Relaxed structures: Ta2Mo4C3

One point defect at a time was put into Ta2Mo4C3: C vacancy (next to 2 Mo and 4 Ta); Mo interstitial. The perfect cell has 27 atoms. Its lattice was held, and the atoms relaxed.

Ta2Mo4C3 (C2/m), relaxed in r2SCAN (VASP):
{"group": "C2/m", "cell": {"a": 10.863, "b": 3.079, "c": 7.128, "beta": 102.03}, "sites": [["C", "2d", 0, 0.5, 0.5], ["C", "4i", 0.1667, 0, 0.8317], ["Mo", "4i", 0.1428, 0.5, 0.0268], ["Mo", "4i", 0.1954, 0.5, 0.6413], ["Ta", "4i", 0.0312, 0, 0.3005]]}

Ta2Mo4C3 (C2/m), relaxed in PBEsol (GPAW):
{"group": "C2/m", "cell": {"a": 10.795, "b": 3.059, "c": 7.08, "beta": 102.07}, "sites": [["C", "2d", 0, 0.5, 0.5], ["C", "4i", 0.1669, 0, 0.8318], ["Mo", "4i", 0.1427, 0.5, 0.0264], ["Mo", "4i", 0.1948, 0.5, 0.6408], ["Ta", "4i", 0.0314, 0, 0.3002]]}

A neutral C vacancy (next to 2 Mo and 4 Ta) in Ta2Mo4C3 (C2/m), 27-atom cell, relaxed in r2SCAN (VASP):
{"group": "C2/m", "cell": {"a": 10.863, "b": 9.237, "c": 7.128, "beta": 102.03}, "sites": [["C", "4h", 0, 0.1675, 0.5], ["C", "4i", 0.1665, 0, 0.832], ["C", "8j", 0.1666, 0.3342, 0.8312], ["Mo", "4i", 0.1423, 0.5, 0.0241], ["Mo", "4i", 0.1975, 0.5, 0.6396], ["Mo", "8j", 0.1413, 0.167, 0.027], ["Mo", "8j", 0.1943, 0.1682, 0.6408], ["Ta", "4i", 0.0325, 0, 0.3007], ["Ta", "8j", 0.033, 0.3352, 0.3016]]}

A neutral C vacancy (next to 2 Mo and 4 Ta) in Ta2Mo4C3 (C2/m), 27-atom cell, relaxed in PBEsol (GPAW):
{"group": "C2/m", "cell": {"a": 10.795, "b": 9.176, "c": 7.08, "beta": 102.07}, "sites": [["C", "4h", 0, 0.1677, 0.5], ["C", "4i", 0.1666, 0, 0.832], ["C", "8j", 0.1667, 0.3342, 0.8312], ["Mo", "4i", 0.1423, 0.5, 0.024], ["Mo", "4i", 0.1973, 0.5, 0.6397], ["Mo", "8j", 0.1413, 0.1671, 0.0264], ["Mo", "8j", 0.1938, 0.1681, 0.6405], ["Ta", "4i", 0.0326, 0, 0.3006], ["Ta", "8j", 0.0331, 0.3358, 0.3019]]}

A neutral Mo interstitial in Ta2Mo4C3 (C2/m), 27-atom cell, relaxed in r2SCAN (VASP):
28
Lattice="1.4581 0 -6.9774 5.4316 -4.6187 -0.0218 -5.4316 -4.6187 0.0218" pbc="T T T"
Mo 2.834 -4.619 -6.882
Mo 2.905 -7.751 -6.825
Mo 2.905 -1.487 -6.825
C -0.657 -6.074 -5.938
C -0.657 -3.163 -5.938
C 4.763 -4.619 -5.767
Ta 1.259 -6.255 -5.031
Ta 1.259 -2.982 -5.031
Ta -4.106 -4.619 -4.856
Mo -1.213 -4.619 -4.483
Mo -1.065 -7.352 -4.402
Mo 2.998 -4.619 -4.397
Mo -1.065 -1.885 -4.402
C 0.78 -7.712 -3.462
C 0.864 -4.619 -3.523
C 0.78 -1.525 -3.462
Mo -2.768 -6.136 -2.511
Mo -2.768 -3.102 -2.511
Ta 0.13 -6.144 -2.121
Mo 2.713 -4.619 -2.113
Ta 5.522 -4.619 -2.115
Ta 0.13 -3.093 -2.121
C -3.392 -4.619 -1.202
C 2.01 -6.261 -1.132
C 2.01 -2.976 -1.132
Mo -1.498 -4.619 -0.283
Mo -1.525 -7.698 -0.173
Mo -1.525 -1.539 -0.173

A neutral Mo interstitial in Ta2Mo4C3 (C2/m), 27-atom cell, relaxed in PBEsol (GPAW):
28
Lattice="1.4511 0 -6.9296 5.3977 -4.5881 -0.0232 -5.3977 -4.5881 0.0232" pbc="T T T"
Mo 2.891 -7.703 -6.779
Mo 2.825 -4.588 -6.832
Mo 2.891 -1.473 -6.779
C -0.647 -6.032 -5.894
C -0.647 -3.144 -5.894
C 4.723 -4.588 -5.719
Ta 1.261 -6.218 -4.998
Ta 1.261 -2.958 -4.998
Ta -4.077 -4.588 -4.825
Mo -1.054 -7.311 -4.379
Mo -1.187 -4.588 -4.447
Mo 2.98 -4.588 -4.364
Mo -1.054 -1.865 -4.379
C 0.865 -4.588 -3.505
C 0.773 -7.659 -3.441
C 0.773 -1.517 -3.441
Mo -2.757 -6.1 -2.493
Mo -2.757 -3.076 -2.493
Ta 0.124 -6.103 -2.104
Mo 2.683 -4.588 -2.105
Ta 5.483 -4.588 -2.105
Ta 0.124 -3.073 -2.104
C -3.367 -4.588 -1.195
C 1.998 -6.217 -1.121
C 1.998 -2.959 -1.121
Mo -1.489 -4.588 -0.282
Mo -1.52 -7.648 -0.168
Mo -1.52 -1.529 -0.168
